Au5Ni4 (C2/m)

This crystal was built from Pt5Ni4 (C2/m) by replacing Pt by Au.

We optimised the atoms and lattice with plane-wave PBEsol in VASP, keeping the symmetry. We then ran mBEEF (VASP) on the result. For comparison we relaxed it with the machine-learned potential PET-OMat-S and r2SCAN (VASP).

Computing times, on virtual CPUs of a shared Intel Xeon server
Method | k-points | One run
PBEsol (VASP) | 9×9×4 | not given
r2SCAN (VASP) | 9×9×4 | not given
mBEEF (VASP) | 9×9×4 | not given
PET-OMat-S | n/a | under 1 s on 1 CPU
PBEsol+DMFT (w2dynamics) | 10×10×10 | 16 min on 16 CPUs
One run is the wall time to compute the 9-atom cell from scratch, at fixed geometry with those k-points, plus any analysis of its bands, orbitals and charges, which differs between methods. DMFT's k-points and times are for primitive cells, which can have fewer atoms, and one run covers its bands and all the iterations of its loop.

mBEEF is a meta-GGA that was fitted to molecules, solids and adsorption together. The density of states is a broadened average over interpolated bands, and can be 20% or more from the value at the Fermi level itself. The spins were started parallel, and another order may lie lower.

The crystal is monoclinic (C2/m). Its primitive cell in POSCAR format:
Au5Ni4
1.0
4.3786 -1.8417 0.018
4.3786 1.8417 0.018
-2.6181 0 7.8677
Ni Au
4 5
Direct
0.3311 0.3311 0.1066
0.6689 0.6689 0.8934
0.3311 0.3311 0.446
0.6689 0.6689 0.554
0 0 0
0.0051 0.0051 0.3398
0.9949 0.9949 0.6602
0.3195 0.3195 0.7746
0.6805 0.6805 0.2254

Formation energy (eV/atom): PBEsol gives 0.096, PET-OMat-S gives 0.094
Spin moment per atom (μB): PBEsol gives 0.12, r2SCAN gives 0.21, mBEEF gives 0.27
Volume per atom (Å³): PBEsol gives 14.12, PET-OMat-S gives 14.76
Bulk modulus (GPa): PET-OMat-S gives 159
Density of states at E_F (states/eV per atom): PBEsol gives 1.26, r2SCAN gives 0.87, mBEEF gives 0.82

It has no band gap in PBEsol, and the states at the Fermi level are mainly Ni d. With 12×12×5 k-points in place of 9×9×4, PBEsol gives a spin moment per atom of 0.09 μB. Dynamical mean-field theory (PBEsol+DMFT in w2dynamics; U = 8.5 eV and J = 0.93 eV on Ni d) describes the paramagnet at 600 K. Such results depend on U and J. The paramagnet is a Fermi liquid. It has a mass enhancement of 2.7 and no large unscreened d moment.

At 0 K, PET-OMat-S finds no imaginary vibration in a supercell of 72 atoms. In PBEsol it is unstable against its elements.